Computed properties of Zr3NiIn2 (P-3m1)

This crystal was built from Zr2In (P63/mmc) by replacing 25% of the Zr by Hf in an ordered pattern, then replacing Hf by Ni.

The geometry is from PBEsol (our DFT code, 420 eV cutoff) under symmetry constraints. Values from the machine-learned potential PET-OMat-S, r2SCAN (our DFT code) and LDA (VASP) follow a separate relaxation.

Computing times, on virtual CPUs of a shared AMD EPYC server
Method | k-points | One run
PBEsol (our DFT code) | 8×8×6 | 48 s on 1 CPU
LDA (VASP) | 8×8×6 | not given
r2SCAN (our DFT code) | 8×8×6 | 51 s on 1 CPU
PET-OMat-S | n/a | under 1 s on 1 CPU
One run is the wall time to compute the 6-atom cell from scratch, at fixed geometry with those k-points, plus any analysis of its bands, orbitals and charges, which differs between methods.

A machine-learned potential finds that this structure, once disturbed, distorts and gains at least 121 meV per atom. The density of states is a broadened average over interpolated bands, and can be 20% or more from the value at the Fermi level itself. The spins were started parallel, and another order may lie lower.

data_Zr3NiIn2
_symmetry_space_group_name_H-M 'P-3m1'
_symmetry_Int_Tables_number 164
_cell_length_a 4.775
_cell_length_b 4.775
_cell_length_c 6.007
_cell_angle_alpha 90
_cell_angle_beta 90
_cell_angle_gamma 120
loop_
_atom_site_label
_atom_site_fract_x
_atom_site_fract_y
_atom_site_fract_z
Ni1 0 0 0
Zr1 0 0 0.5
Zr2 0.3333 0.6667 0.1549
In1 0.6667 0.3333 0.3272

Property | PBEsol | PET-OMat-S | r2SCAN | LDA
Formation energy (eV/atom) | −0.180 | −0.159 | −0.197 | −0.200
Spin moment per atom (μB) | 0.03 | n/a | 0.11 | 0.00
Volume per atom (Å³) | 19.77 | 20.52 | 20.36 | 19.28
Density of states at E_F (states/eV per atom) | 1.09 | n/a | 0.98 | 1.06
Highest phonon at Γ (cm⁻¹) | 220 | 214 | 214 | n/a

It has no band gap in PBEsol, and the states at the Fermi level are mainly Zr d and Ni d. r2SCAN-L in the program VASP has no result, as it failed a test of convergence. The hybrid HSEsol in our DFT code has no result, as its electronic state failed the program's own checks.

At 0 K, PBEsol finds it unstable against strain.